Relaxed structures: Gd2Si2O7

One point defect at a time was put into Gd2Si2O7: Gd vacancy; H interstitial. The perfect cell has 33 atoms. Its lattice was held, and the atoms relaxed.

A neutral Gd vacancy in Gd2Si2O7 (C2/m), 33-atom cell, spin-polarized, relaxed in PBEsol:
{"group": "C2", "cell": {"a": 12.841, "b": 9.084, "c": 7.59, "beta": 95.74}, "sites": [["Gd", "2a", 0, 0.654, 0], ["Gd", "4c", 0.1636, 0.1373, 0.6617], ["Gd", "4c", 0.1714, 0.5308, 0.6815], ["O", "2b", 0, 0.8387, 0.5], ["O", "4c", 0.0028, 0.1825, 0.7084], ["O", "4c", 0.0068, 0.4771, 0.7813], ["O", "4c", 0.0617, 0.8219, 0.187], ["O", "4c", 0.1188, 0.3533, 0.4867], ["O", "4c", 0.155, 0.2974, 0.1559], ["O", "4c", 0.1558, 0.7028, 0.8892], ["O", "4c", 0.1746, 0.9794, 0.4373], ["O", "4c", 0.1749, 0.6876, 0.4553], ["O", "4c", 0.2019, 0.9939, 0.8841], ["O", "4c", 0.2237, 0.328, 0.8409], ["Si", "4c", 0.0635, 0.3336, 0.2841], ["Si", "4c", 0.1053, 0.8317, 0.393], ["Si", "4c", 0.2408, 0.8324, 0.9467]]}

A neutral H interstitial in Gd2Si2O7 (C2/m), 33-atom cell, spin-polarized, relaxed in PBEsol:
34
Lattice="5.9914 0 4.6595 4.4284 -4.5421 -4.6491 4.4284 4.5421 -4.6491" pbc="T T T"
Si 9.901 -0.052 -7.497
O 8.375 -0.052 -6.964
Si 6.753 -0.052 -6.655
O 10.916 -0.052 -6.193
O 6.456 -1.397 -5.788
O 6.456 1.294 -5.788
Gd 7.889 -2.771 -4.769
Gd 7.889 2.668 -4.768
O 5.84 -3.26 -3.706
O 9.336 -1.392 -3.68
O 9.336 1.287 -3.68
O 5.84 3.157 -3.705
O 5.012 -0.052 -3.354
O 11.963 -0.052 -3.411
Si 9.03 -0.052 -2.79
O 7.438 -0.052 -2.364
Si 5.843 -0.052 -1.961
O 2.886 -0.052 -1.369
O 9.871 -0.052 -1.402
O 5.516 -1.388 -1.078
O 5.516 1.284 -1.078
O 9.061 -3.257 -1.045
O 9.061 3.152 -1.047
Gd 6.964 -2.801 -0.039
Gd 10.436 -1.786 -0.041
Gd 10.436 1.682 -0.04
Gd 6.964 2.697 -0.039
O 8.406 -1.404 1.004
O 8.407 1.3 1.004
O 3.953 -0.052 1.461
Si 8.114 -0.052 1.862
H 3.103 -0.052 2.111
O 6.484 -0.051 2.149
Si 5.008 -0.052 2.783

A neutral H interstitial in Gd2Si2O7 (C2/m), 33-atom cell, spin-polarized, relaxed in r2SCAN:
34
Lattice="6.0231 0 4.6626 4.4455 -4.5565 -4.6439 4.4455 4.5565 -4.6439" pbc="T T T"
Si 9.94 -0.052 -7.477
O 8.409 -0.049 -6.958
Si 6.793 -0.052 -6.652
O 10.934 -0.052 -6.171
O 6.478 -1.387 -5.784
O 6.477 1.283 -5.784
Gd 7.922 -2.766 -4.769
Gd 7.922 2.661 -4.77
O 5.863 -3.283 -3.696
O 9.372 -1.382 -3.666
O 9.372 1.279 -3.664
O 5.861 3.178 -3.695
O 12.034 -0.052 -3.396
O 5.053 -0.052 -3.341
Si 9.057 -0.052 -2.775
O 7.47 -0.053 -2.351
Si 5.881 -0.052 -1.954
O 2.876 -0.052 -1.373
O 9.896 -0.053 -1.392
O 5.542 -1.379 -1.071
O 5.543 1.273 -1.07
O 9.109 -3.276 -1.038
O 9.11 3.173 -1.036
Gd 6.991 -2.809 -0.038
Gd 10.484 -1.798 -0.024
Gd 10.484 1.693 -0.025
Gd 6.992 2.704 -0.038
O 8.443 -1.395 1.012
O 8.443 1.29 1.011
O 3.996 -0.053 1.467
Si 8.136 -0.052 1.869
H 3.158 -0.053 2.057
O 6.511 -0.051 2.149
Si 5.045 -0.052 2.795
